Relaxed structures: GaAl7

In GaAl7, one Ga atom in 4 was replaced by Si, Zn or Sn. All runs used one cell of 32 atoms, in which the atoms and the lattice relaxed.

GaAl7 (Cmmm), relaxed in PBEsol (VASP):
{"group": "Cmmm", "cell": {"a": 8.195, "b": 11.273, "c": 2.82}, "sites": [["Al", "2d", 0, 0, 0.5], ["Al", "4j", 0, 0.251, 0.5], ["Al", "8p", 0.2477, 0.1256, 0], ["Ga", "2c", 0, 0.5, 0.5]]}

Si substituting for Ga in GaAl7 (Cmmm), 1 in 4, relaxed in PBEsol (VASP):
{"group": "Immm", "cell": {"a": 8.181, "b": 11.246, "c": 11.256}, "sites": [["Al", "2a", 0, 0, 0], ["Al", "2c", 0, 0, 0.5], ["Al", "4g", 0, 0.2504, 0], ["Al", "4h", 0, 0.2535, 0.5], ["Al", "4i", 0, 0, 0.2497], ["Al", "8l", 0, 0.2505, 0.2496], ["Al", "16o", 0.2476, 0.126, 0.3748], ["Al", "16o", 0.2497, 0.3755, 0.3758], ["Ga", "2d", 0, 0.5, 0], ["Ga", "4j", 0, 0.5, 0.2519], ["Si", "2b", 0, 0.5, 0.5]]}

Zn substituting for Ga in GaAl7 (Cmmm), 1 in 4, relaxed in PBEsol (VASP):
{"group": "Immm", "cell": {"a": 8.109, "b": 11.301, "c": 11.327}, "sites": [["Al", "2a", 0, 0, 0], ["Al", "2c", 0, 0, 0.5], ["Al", "4g", 0, 0.2503, 0], ["Al", "4h", 0, 0.2518, 0.5], ["Al", "4i", 0, 0, 0.2496], ["Al", "8l", 0, 0.25, 0.2495], ["Al", "16o", 0.2481, 0.1255, 0.3749], ["Al", "16o", 0.2499, 0.1249, 0.1242], ["Ga", "2d", 0, 0.5, 0], ["Ga", "4j", 0, 0.5, 0.2527], ["Zn", "2b", 0, 0.5, 0.5]]}

Sn substituting for Ga in GaAl7 (Cmmm), 1 in 4, relaxed in PBEsol (VASP):
{"group": "Immm", "cell": {"a": 8.268, "b": 11.333, "c": 11.334}, "sites": [["Al", "2a", 0, 0, 0], ["Al", "2c", 0, 0, 0.5], ["Al", "4g", 0, 0.2532, 0], ["Al", "4h", 0, 0.245, 0.5], ["Al", "4i", 0, 0, 0.2515], ["Al", "8l", 0, 0.2536, 0.2523], ["Al", "16o", 0.2397, 0.1284, 0.1272], ["Al", "16o", 0.2475, 0.125, 0.3752], ["Ga", "2d", 0, 0.5, 0], ["Ga", "4j", 0, 0.5, 0.2428], ["Sn", "2b", 0, 0.5, 0.5]]}
